Relaxed structures: W5Mo4

Biaxial strain was applied to W5Mo4 in the (100) plane. Positive strain is tensile. The atoms and the rest of the lattice relaxed, so that the only stress is the imposed one.

W5Mo4 (I4/mmm), relaxed in HISS:
{"group": "I4/mmm", "cell": {"a": 9.433, "c": 3.147}, "sites": [["Mo", "8i", 0, 0.3341, 0], ["W", "2a", 0, 0, 0], ["W", "8h", 0.1667, 0.1667, 0.5]]}

W5Mo4 (I4/mmm), relaxed in HSE06:
{"group": "I4/mmm", "cell": {"a": 9.45, "c": 3.154}, "sites": [["Mo", "8i", 0, 0.334, 0], ["W", "2a", 0, 0, 0], ["W", "8h", 0.1667, 0.1667, 0.5]]}

W5Mo4 (I4/mmm), -1% biaxial strain in the (100) plane, relaxed in r2SCAN:
{"group": "Immm", "cell": {"a": 3.13, "b": 9.386, "c": 9.547}, "sites": [["Mo", "4g", 0, 0.3335, 0], ["Mo", "4i", 0, 0, 0.3336], ["W", "2a", 0, 0, 0], ["W", "8l", 0, 0.3333, 0.3332]]}

W5Mo4 (I4/mmm), -1% biaxial strain in the (100) plane, relaxed in PBEsol:
{"group": "Immm", "cell": {"a": 3.113, "b": 9.335, "c": 9.499}, "sites": [["Mo", "4g", 0, 0.3338, 0], ["Mo", "4i", 0, 0, 0.3338], ["W", "2a", 0, 0, 0], ["W", "8l", 0, 0.3332, 0.3331]]}

W5Mo4 (I4/mmm), -1% biaxial strain in the (100) plane, relaxed in HISS:
{"group": "Immm", "cell": {"a": 3.115, "b": 9.338, "c": 9.492}, "sites": [["Mo", "4g", 0, 0.3341, 0], ["Mo", "4i", 0, 0, 0.3342], ["W", "2a", 0, 0, 0], ["W", "8l", 0, 0.3333, 0.3333]]}

W5Mo4 (I4/mmm), -1% biaxial strain in the (100) plane, relaxed in HSE06:
{"group": "Immm", "cell": {"a": 3.122, "b": 9.355, "c": 9.512}, "sites": [["Mo", "4g", 0, 0.334, 0], ["Mo", "4i", 0, 0, 0.3341], ["W", "2a", 0, 0, 0], ["W", "8l", 0, 0.3333, 0.3332]]}

W5Mo4 (I4/mmm), -2% biaxial strain in the (100) plane, relaxed in r2SCAN:
{"group": "Immm", "cell": {"a": 3.098, "b": 9.291, "c": 9.619}, "sites": [["Mo", "4g", 0, 0.3336, 0], ["Mo", "4i", 0, 0, 0.3337], ["W", "2a", 0, 0, 0], ["W", "8l", 0, 0.3333, 0.3331]]}

W5Mo4 (I4/mmm), -2% biaxial strain in the (100) plane, relaxed in PBEsol:
{"group": "Immm", "cell": {"a": 3.081, "b": 9.241, "c": 9.575}, "sites": [["Mo", "4g", 0, 0.3338, 0], ["Mo", "4i", 0, 0, 0.334], ["W", "2a", 0, 0, 0], ["W", "8l", 0, 0.3333, 0.333]]}

W5Mo4 (I4/mmm), -2% biaxial strain in the (100) plane, relaxed in HISS:
{"group": "Immm", "cell": {"a": 3.084, "b": 9.244, "c": 9.56}, "sites": [["Mo", "4g", 0, 0.3342, 0], ["Mo", "4i", 0, 0, 0.3344], ["W", "2a", 0, 0, 0], ["W", "8l", 0, 0.3334, 0.3332]]}

W5Mo4 (I4/mmm), -2% biaxial strain in the (100) plane, relaxed in HSE06:
{"group": "Immm", "cell": {"a": 3.091, "b": 9.261, "c": 9.58}, "sites": [["Mo", "4g", 0, 0.3341, 0], ["Mo", "4i", 0, 0, 0.3343], ["W", "2a", 0, 0, 0], ["W", "8l", 0, 0.3333, 0.3331]]}

W5Mo4 (I4/mmm), -3% biaxial strain in the (100) plane, relaxed in r2SCAN:
{"group": "Immm", "cell": {"a": 3.067, "b": 9.196, "c": 9.698}, "sites": [["Mo", "4g", 0, 0.3336, 0], ["Mo", "4i", 0, 0, 0.3338], ["W", "2a", 0, 0, 0], ["W", "8l", 0, 0.3333, 0.333]]}

W5Mo4 (I4/mmm), -3% biaxial strain in the (100) plane, relaxed in PBEsol:
{"group": "Immm", "cell": {"a": 3.05, "b": 9.146, "c": 9.659}, "sites": [["Mo", "4g", 0, 0.3338, 0], ["Mo", "4i", 0, 0, 0.3341], ["W", "2a", 0, 0, 0], ["W", "8l", 0, 0.3333, 0.3329]]}

W5Mo4 (I4/mmm), -3% biaxial strain in the (100) plane, relaxed in HISS:
{"group": "Immm", "cell": {"a": 3.052, "b": 9.15, "c": 9.634}, "sites": [["Mo", "4g", 0, 0.3342, 0], ["Mo", "4i", 0, 0, 0.3345], ["W", "2a", 0, 0, 0], ["W", "8l", 0, 0.3334, 0.3331]]}

W5Mo4 (I4/mmm), -3% biaxial strain in the (100) plane, relaxed in HSE06:
{"group": "Immm", "cell": {"a": 3.059, "b": 9.166, "c": 9.657}, "sites": [["Mo", "4g", 0, 0.3341, 0], ["Mo", "4i", 0, 0, 0.3345], ["W", "2a", 0, 0, 0], ["W", "8l", 0, 0.3333, 0.333]]}

W5Mo4 (I4/mmm), -3% biaxial strain in the (100) plane, other dimensions held, relaxed in r2SCAN:
{"group": "Immm", "cell": {"a": 3.067, "b": 9.196, "c": 9.481}, "sites": [["Mo", "4g", 0, 0.3338, 0], ["Mo", "4i", 0, 0, 0.3339], ["W", "2a", 0, 0, 0], ["W", "8l", 0, 0.3333, 0.3331]]}

W5Mo4 (I4/mmm), -3% biaxial strain in the (100) plane, other dimensions held, relaxed in PBEsol:
{"group": "Immm", "cell": {"a": 3.05, "b": 9.146, "c": 9.429}, "sites": [["Mo", "4g", 0, 0.334, 0], ["Mo", "4i", 0, 0, 0.3342], ["W", "2a", 0, 0, 0], ["W", "8l", 0, 0.3332, 0.333]]}

W5Mo4 (I4/mmm), -3% biaxial strain in the (100) plane, other dimensions held, relaxed in HISS:
{"group": "Immm", "cell": {"a": 3.052, "b": 9.15, "c": 9.433}, "sites": [["Mo", "4g", 0, 0.3343, 0], ["Mo", "4i", 0, 0, 0.3345], ["W", "2a", 0, 0, 0], ["W", "8l", 0, 0.3333, 0.3332]]}

W5Mo4 (I4/mmm), -3% biaxial strain in the (100) plane, other dimensions held, relaxed in HSE06:
{"group": "Immm", "cell": {"a": 3.059, "b": 9.166, "c": 9.45}, "sites": [["Mo", "4g", 0, 0.3342, 0], ["Mo", "4i", 0, 0, 0.3344], ["W", "2a", 0, 0, 0], ["W", "8l", 0, 0.3333, 0.3331]]}
